YbMn2SbBi (P3m1)

The starting structure is that of YbMn2Sb2 (P-3m1), with half of the Sb replaced by Bi in one ordered arrangement.

How was it computed?
VASP relaxed the cell in PBEsol, with PBE PAW potentials (Mn_pv, Sb, Yb_2, Bi_d), a 500 eV cutoff, Gaussian smearing of 0.1 eV. A copy was also relaxed with the machine-learned potential MACE-MPA-0.

Computing times, on virtual CPUs of a shared server
Method | k-points | One run
PBEsol (VASP) | 10×10×5 | 3.2 min on 2 CPUs
MACE-MPA-0 | n/a | under 1 s on 1 CPU
One run is the wall time to compute the 5-atom cell from scratch, at fixed geometry with those k-points, plus any analysis of its bands, orbitals and charges, which differs between methods.

The density of states is a broadened average over interpolated bands, and can be 20% or more from the value at the Fermi level itself. The orbitals' densities at the program's own Fermi level add up to more than the PBEsol density of states. Two such values in three are over 10% too low, and some by half. The formation energy's elemental references include antiferromagnetic fcc Mn. PBEsol: The 4f electrons are frozen in the core as in Yb2+, so there are no 4f levels or moments. PBEsol (VASP): With the Yb_2 pseudopotential, volumes can be far from those in all-electron runs with the same functional: YbO's is 5% smaller and YbF2's over 10% smaller, while YbS's is 4% larger. Bulk YbMn2SbBi was computed with one antiparallel order, which can lower its symmetry. At its relaxed geometry under PBEsol, the parallel order ends about 335 meV per magnetic atom higher, and no other order was tried.

What does the calculation predict?
Property | Method and value
Formation energy (eV/atom) | PBEsol gives −0.141, MACE-MPA-0 gives −0.119
Volume per atom (Å³) | PBEsol gives 24.52, MACE-MPA-0 gives 26.30
Bulk modulus (GPa) | MACE-MPA-0 gives 36
Density of states at E_F (states/eV per atom) | PBEsol gives 0.26

It has no band gap in PBEsol, and the states at the Fermi level are mainly Mn d.

What has been measured?
The measured ordered moment of Mn is 3.5 μB at 2 K (Morozkin et al., 2011; on samples of about this composition whose sites are disordered; it includes the orbital moment), while PBEsol gives 3.73 μB.

What is known of its stability?
At 0 K, MACE-MPA-0 finds no imaginary vibration in a supercell of 20 atoms.

Where are the atoms?
The crystal is trigonal (P3m1). Its primitive cell in extended XYZ format, in Å:
5
Lattice="0 2.1958 -3.8032 0 2.1958 3.8032 7.3399 0 0" pbc="T T T"
Mn 2.825 0 0
Mn 4.441 2.196 -1.268
Sb 1.854 2.196 -1.268
Yb 0.041 2.196 1.268
Bi 5.519 0 0